Relaxed structures: TiPt3Au2

In TiPt3Au2, every Au atom was replaced by Li, Cu or Ag. Each began in the structure of TiPt3Au2, and the atoms and the lattice relaxed within its symmetry.

TiPt3Au2 (Cmmm), relaxed in r2SCAN+SOC (our DFT code):
{"group": "Cmmm", "cell": {"a": 4.002, "b": 12.114, "c": 3.909}, "sites": [["Au", "4i", 0, 0.3377, 0], ["Pt", "2c", 0, 0.5, 0.5], ["Pt", "4j", 0, 0.1598, 0.5], ["Ti", "2a", 0, 0, 0]]}

TiPt3Au2 (Cmmm), relaxed in HISS+SOC (our DFT code):
{"group": "Cmmm", "cell": {"a": 4.016, "b": 12.071, "c": 3.857}, "sites": [["Au", "4i", 0, 0.3363, 0], ["Pt", "2c", 0, 0.5, 0.5], ["Pt", "4j", 0, 0.1579, 0.5], ["Ti", "2a", 0, 0, 0]]}

TiPt3Au2 (Cmmm), relaxed in LDA (SIESTA):
{"group": "Cmmm", "cell": {"a": 3.95, "b": 11.97, "c": 3.87}, "sites": [["Au", "4i", 0, 0.3375, 0], ["Pt", "2c", 0, 0.5, 0.5], ["Pt", "4j", 0, 0.1599, 0.5], ["Ti", "2a", 0, 0, 0]]}

TiPt3Li2 (Cmmm), relaxed in PBEsol (our DFT code):
{"group": "Cmmm", "cell": {"a": 4.073, "b": 11.818, "c": 3.381}, "sites": [["Li", "4i", 0, 0.3308, 0], ["Pt", "2c", 0, 0.5, 0.5], ["Pt", "4j", 0, 0.1673, 0.5], ["Ti", "2a", 0, 0, 0]]}

TiPt3Li2 (Cmmm), relaxed in BEEF-vdW (VASP):
{"group": "Cmmm", "cell": {"a": 4.189, "b": 12.194, "c": 3.361}, "sites": [["Li", "4i", 0, 0.331, 0], ["Pt", "2c", 0, 0.5, 0.5], ["Pt", "4j", 0, 0.1664, 0.5], ["Ti", "2a", 0, 0, 0]]}

TiPt3Li2 (Cmmm), relaxed in r2SCAN+SOC (our DFT code):
{"group": "Cmmm", "cell": {"a": 4.086, "b": 11.842, "c": 3.412}, "sites": [["Li", "4i", 0, 0.3304, 0], ["Pt", "2c", 0, 0.5, 0.5], ["Pt", "4j", 0, 0.1673, 0.5], ["Ti", "2a", 0, 0, 0]]}

TiPt3Li2 (Cmmm), relaxed in HSE06 (our DFT code):
{"group": "Cmmm", "cell": {"a": 4.101, "b": 11.89, "c": 3.377}, "sites": [["Li", "4i", 0, 0.331, 0], ["Pt", "2c", 0, 0.5, 0.5], ["Pt", "4j", 0, 0.1666, 0.5], ["Ti", "2a", 0, 0, 0]]}

TiPt3Li2 (Cmmm), relaxed in HISS+SOC (our DFT code):
{"group": "Cmmm", "cell": {"a": 4.06, "b": 11.8, "c": 3.396}, "sites": [["Li", "4i", 0, 0.3307, 0], ["Pt", "2c", 0, 0.5, 0.5], ["Pt", "4j", 0, 0.1667, 0.5], ["Ti", "2a", 0, 0, 0]]}

TiPt3Li2 (Cmmm), relaxed in LDA (SIESTA):
{"group": "Cmmm", "cell": {"a": 4.061, "b": 11.781, "c": 3.311}, "sites": [["Li", "4i", 0, 0.3313, 0], ["Pt", "2c", 0, 0.5, 0.5], ["Pt", "4j", 0, 0.1678, 0.5], ["Ti", "2a", 0, 0, 0]]}

TiPt3Cu2 (Cmmm), relaxed in PBEsol (our DFT code):
{"group": "Cmmm", "cell": {"a": 3.9, "b": 11.715, "c": 3.609}, "sites": [["Cu", "4i", 0, 0.3344, 0], ["Pt", "2c", 0, 0.5, 0.5], ["Pt", "4j", 0, 0.1668, 0.5], ["Ti", "2a", 0, 0, 0]]}

TiPt3Cu2 (Cmmm), relaxed in BEEF-vdW (VASP):
{"group": "Cmmm", "cell": {"a": 3.994, "b": 11.977, "c": 3.652}, "sites": [["Cu", "4i", 0, 0.3342, 0], ["Pt", "2c", 0, 0.5, 0.5], ["Pt", "4j", 0, 0.1658, 0.5], ["Ti", "2a", 0, 0, 0]]}

TiPt3Cu2 (Cmmm), relaxed in r2SCAN+SOC (our DFT code):
{"group": "Cmmm", "cell": {"a": 3.925, "b": 11.774, "c": 3.62}, "sites": [["Cu", "4i", 0, 0.3338, 0], ["Pt", "2c", 0, 0.5, 0.5], ["Pt", "4j", 0, 0.1667, 0.5], ["Ti", "2a", 0, 0, 0]]}

TiPt3Cu2 (Cmmm), relaxed in HSE06 (our DFT code):
{"group": "Cmmm", "cell": {"a": 3.956, "b": 11.837, "c": 3.585}, "sites": [["Cu", "4i", 0, 0.3334, 0], ["Pt", "2c", 0, 0.5, 0.5], ["Pt", "4j", 0, 0.1652, 0.5], ["Ti", "2a", 0, 0, 0]]}

TiPt3Cu2 (Cmmm), relaxed in HISS+SOC (our DFT code):
{"group": "Cmmm", "cell": {"a": 3.944, "b": 11.755, "c": 3.582}, "sites": [["Cu", "4i", 0, 0.3329, 0], ["Pt", "2c", 0, 0.5, 0.5], ["Pt", "4j", 0, 0.1651, 0.5], ["Ti", "2a", 0, 0, 0]]}

TiPt3Cu2 (Cmmm), relaxed in LDA (SIESTA):
{"group": "Cmmm", "cell": {"a": 3.875, "b": 11.628, "c": 3.569}, "sites": [["Cu", "4i", 0, 0.3338, 0], ["Pt", "2c", 0, 0.5, 0.5], ["Pt", "4j", 0, 0.1669, 0.5], ["Ti", "2a", 0, 0, 0]]}

TiPt3Ag2 (Cmmm), relaxed in PBEsol (our DFT code):
{"group": "Cmmm", "cell": {"a": 4.016, "b": 12.049, "c": 3.807}, "sites": [["Ag", "4i", 0, 0.3337, 0], ["Pt", "2c", 0, 0.5, 0.5], ["Pt", "4j", 0, 0.1595, 0.5], ["Ti", "2a", 0, 0, 0]]}

TiPt3Ag2 (Cmmm), relaxed in BEEF-vdW (VASP):
{"group": "Cmmm", "cell": {"a": 4.18, "b": 12.445, "c": 3.803}, "sites": [["Ag", "4i", 0, 0.3315, 0], ["Pt", "2c", 0, 0.5, 0.5], ["Pt", "4j", 0, 0.1547, 0.5], ["Ti", "2a", 0, 0, 0]]}

TiPt3Ag2 (Cmmm), relaxed in r2SCAN+SOC (our DFT code):
{"group": "Cmmm", "cell": {"a": 4.071, "b": 12.158, "c": 3.806}, "sites": [["Ag", "4i", 0, 0.3324, 0], ["Pt", "2c", 0, 0.5, 0.5], ["Pt", "4j", 0, 0.1578, 0.5], ["Ti", "2a", 0, 0, 0]]}

TiPt3Ag2 (Cmmm), relaxed in HSE06 (our DFT code):
{"group": "Cmmm", "cell": {"a": 4.154, "b": 12.351, "c": 3.694}, "sites": [["Ag", "4i", 0, 0.3305, 0], ["Pt", "2c", 0, 0.5, 0.5], ["Pt", "4j", 0, 0.1535, 0.5], ["Ti", "2a", 0, 0, 0]]}

TiPt3Ag2 (Cmmm), relaxed in HISS+SOC (our DFT code):
{"group": "Cmmm", "cell": {"a": 4.146, "b": 12.289, "c": 3.69}, "sites": [["Ag", "4i", 0, 0.3299, 0], ["Pt", "2c", 0, 0.5, 0.5], ["Pt", "4j", 0, 0.153, 0.5], ["Ti", "2a", 0, 0, 0]]}

TiPt3Ag2 (Cmmm), relaxed in LDA (SIESTA):
{"group": "Cmmm", "cell": {"a": 3.993, "b": 11.973, "c": 3.77}, "sites": [["Ag", "4i", 0, 0.3333, 0], ["Pt", "2c", 0, 0.5, 0.5], ["Pt", "4j", 0, 0.1591, 0.5], ["Ti", "2a", 0, 0, 0]]}

TiPt3Li2 (Cmmm), held on the lattice of TiPt3Au2, relaxed in r2SCAN (our DFT code):
{"group": "Cmmm", "cell": {"a": 4.017, "b": 12.138, "c": 3.903}, "sites": [["Li", "4i", 0, 0.3272, 0], ["Pt", "2c", 0, 0.5, 0.5], ["Pt", "4j", 0, 0.1633, 0.5], ["Ti", "2a", 0, 0, 0]]}

TiPt3Li2 (Cmmm), held on the lattice of TiPt3Au2, relaxed in PBEsol (our DFT code):
{"group": "Cmmm", "cell": {"a": 3.97, "b": 12.04, "c": 3.898}, "sites": [["Li", "4i", 0, 0.3273, 0], ["Pt", "2c", 0, 0.5, 0.5], ["Pt", "4j", 0, 0.1638, 0.5], ["Ti", "2a", 0, 0, 0]]}

TiPt3Li2 (Cmmm), held on the lattice of TiPt3Au2, relaxed in BEEF-vdW (VASP):
{"group": "Cmmm", "cell": {"a": 4.086, "b": 12.322, "c": 3.942}, "sites": [["Li", "4i", 0, 0.3289, 0], ["Pt", "2c", 0, 0.5, 0.5], ["Pt", "4j", 0, 0.1623, 0.5], ["Ti", "2a", 0, 0, 0]]}

TiPt3Li2 (Cmmm), held on the lattice of TiPt3Au2, relaxed in r2SCAN+SOC (our DFT code):
{"group": "Cmmm", "cell": {"a": 4.001, "b": 12.114, "c": 3.908}, "sites": [["Li", "4i", 0, 0.3269, 0], ["Pt", "2c", 0, 0.5, 0.5], ["Pt", "4j", 0, 0.1636, 0.5], ["Ti", "2a", 0, 0, 0]]}

TiPt3Li2 (Cmmm), held on the lattice of TiPt3Au2, relaxed in HSE06 (our DFT code):
{"group": "Cmmm", "cell": {"a": 4.031, "b": 12.135, "c": 3.869}, "sites": [["Li", "4i", 0, 0.3271, 0], ["Pt", "2c", 0, 0.5, 0.5], ["Pt", "4j", 0, 0.1622, 0.5], ["Ti", "2a", 0, 0, 0]]}

TiPt3Li2 (Cmmm), held on the lattice of TiPt3Au2, relaxed in HISS+SOC (our DFT code):
{"group": "Cmmm", "cell": {"a": 4.016, "b": 12.074, "c": 3.856}, "sites": [["Li", "4i", 0, 0.327, 0], ["Pt", "2c", 0, 0.5, 0.5], ["Pt", "4j", 0, 0.1622, 0.5], ["Ti", "2a", 0, 0, 0]]}

TiPt3Li2 (Cmmm), held on the lattice of TiPt3Au2, relaxed in LDA (SIESTA):
{"group": "Cmmm", "cell": {"a": 3.95, "b": 11.971, "c": 3.87}, "sites": [["Li", "4i", 0, 0.3275, 0], ["Pt", "2c", 0, 0.5, 0.5], ["Pt", "4j", 0, 0.1638, 0.5], ["Ti", "2a", 0, 0, 0]]}
